Relaxed structures: TiSnSe4

In TiSnSe4, one Sn atom in 4 was replaced by In or Hf. All runs used one cell of 24 atoms, in which the atoms and the lattice relaxed.

TiSnSe4 (P-1), relaxed in r2SCAN+D3(BJ):
{"group": "P-1", "cell": {"a": 3.677, "b": 6.551, "c": 12.591, "alpha": 104.23, "beta": 98.35, "gamma": 90.01}, "sites": [["Se", "2i", 0.0631, 0.7175, 0.126], ["Se", "2i", 0.1872, 0.5312, 0.3752], ["Se", "2i", 0.312, 0.9951, 0.6231], ["Se", "2i", 0.4392, 0.7531, 0.8786], ["Sn", "2i", 0.1242, 0.1253, 0.2488], ["Ti", "2i", 0.3741, 0.3754, 0.749]]}

TiSnSe4 (P-1), relaxed in rVV10:
{"group": "P-1", "cell": {"a": 3.735, "b": 6.766, "c": 12.495, "alpha": 74.36, "beta": 81.42, "gamma": 89.99}, "sites": [["Se", "2i", 0.0619, 0.7092, 0.8764], ["Se", "2i", 0.1895, 0.5356, 0.6207], ["Se", "2i", 0.31, 0.9998, 0.3803], ["Se", "2i", 0.4418, 0.7475, 0.1163], ["Sn", "2i", 0.123, 0.1223, 0.7538], ["Ti", "2i", 0.3732, 0.3766, 0.2537]]}

In substituting for Sn in TiSnSe4 (P-1), 1 in 4, relaxed in r2SCAN+D3(BJ):
24
Lattice="-0.0003 -7.3533 0.0001 1.685 3.6768 -6.3556 10.7486 -1.8376 6.057" pbc="T T T"
Se 2.538 -3.677 -3.753
Se 2.533 0 -3.78
Se 8.365 -3.686 -2.553
Se 8.369 -0.011 -2.549
Ti 3.755 -5.518 -2.446
Ti 3.755 -1.84 -2.447
Se 4.966 0.001 -1.155
Se 4.958 -3.676 -1.118
Sn 9.55 -1.852 -1.004
Sn 9.554 1.824 -1.009
Se 1.714 -5.494 -0.84
Se 1.714 -1.859 -0.84
Se 10.722 -3.688 0.544
Se 10.722 -0.009 0.546
Sn 2.88 -3.677 0.711
In 2.883 -0.001 0.701
Se 7.492 -5.521 0.802
Se 7.49 -1.845 0.805
Ti 8.677 -7.293 2.152
Se 4.063 -5.5 2.248
Ti 8.678 -3.62 2.152
Se 4.063 -1.856 2.248
Se 9.876 -5.524 3.498
Se 9.882 -1.846 3.504

In substituting for Sn in TiSnSe4 (P-1), 1 in 4, relaxed in rVV10:
24
Lattice="0.0052 -7.488 0.001 1.6845 3.7437 -6.5674 10.5539 -1.8801 6.2027" pbc="T T T"
Se 2.476 0 -3.853
Se 2.502 -3.745 -3.848
Ti 3.715 -5.632 -2.489
Ti 3.709 -1.868 -2.49
Se 4.931 -3.743 -1.162
Se 4.958 0.001 -1.219
Sn 9.447 -1.878 -1.105
Sn 9.392 1.861 -1.088
Se 1.644 -5.599 -0.896
Se 1.642 -1.894 -0.896
Se 10.603 -3.758 0.556
Se 10.598 0 0.559
Sn 2.836 -3.745 0.742
In 2.814 -0.001 0.701
Se 7.311 -5.624 0.807
Se 7.332 -1.881 0.786
Ti 8.532 -3.734 2.14
Ti 8.52 -0.009 2.144
Se 4.013 -5.629 2.35
Se 4.013 -1.859 2.348
Se 9.764 -5.624 3.499
Se 9.737 -1.879 3.532
Se 6.53 -7.491 3.827
Se 6.532 -3.759 3.825

Hf substituting for Sn in TiSnSe4 (P-1), 1 in 4, relaxed in r2SCAN+D3(BJ):
24
Lattice="-0.0013 -7.3731 -0.0006 1.6223 3.6864 -6.2633 10.9814 -1.8408 6.1291" pbc="T T T"
Se 2.565 -3.703 -3.754
Se 2.556 -0.011 -3.711
Ti 3.765 -5.448 -2.4
Se 8.456 -3.662 -2.392
Se 8.459 0.033 -2.39
Ti 3.764 -1.762 -2.345
Se 4.968 -3.7 -1.037
Se 4.959 -0.019 -0.989
Sn 9.665 -5.495 -0.876
Sn 9.67 -1.805 -0.888
Se 1.729 -5.564 -0.771
Se 1.746 -1.813 -0.779
Se 10.864 -3.655 0.633
Se 10.868 0.024 0.635
Sn 2.934 -3.703 0.741
Hf 2.943 -7.357 0.753
Se 7.605 -5.528 0.91
Se 7.616 -1.84 0.899
Ti 8.834 -3.82 2.238
Ti 8.834 -0.132 2.236
Se 4.154 -5.553 2.264
Se 4.138 -1.822 2.273
Se 10.07 -5.529 3.559
Se 10.064 -1.84 3.574

Hf substituting for Sn in TiSnSe4 (P-1), 1 in 4, relaxed in rVV10:
24
Lattice="0.0014 -7.4844 -0.0002 1.6442 3.7417 -6.4381 10.8419 -1.8729 6.2231" pbc="T T T"
Se 2.533 -3.781 -3.875
Se 2.515 -0.037 -3.785
Se 8.36 -3.753 -2.567
Se 8.364 -0.011 -2.566
Ti 3.759 -5.51 -2.501
Ti 3.758 -1.775 -2.403
Se 4.966 -3.777 -1.106
Sn 9.62 -1.883 -0.976
Se 4.965 -0.041 -1.016
Sn 9.587 1.851 -0.954
Se 1.682 -5.7 -0.831
Se 1.703 -1.829 -0.837
Sn 2.874 -3.789 0.737
Se 10.804 -3.753 0.658
Se 10.806 -0.01 0.662
Hf 2.913 -7.479 0.756
Se 7.487 -5.611 0.89
Se 7.508 -1.875 0.875
Ti 8.713 -7.421 2.219
Ti 8.735 -3.671 2.234
Se 4.128 -5.674 2.321
Se 4.108 -1.853 2.329
Se 9.991 -5.62 3.566
Se 9.974 -1.871 3.587
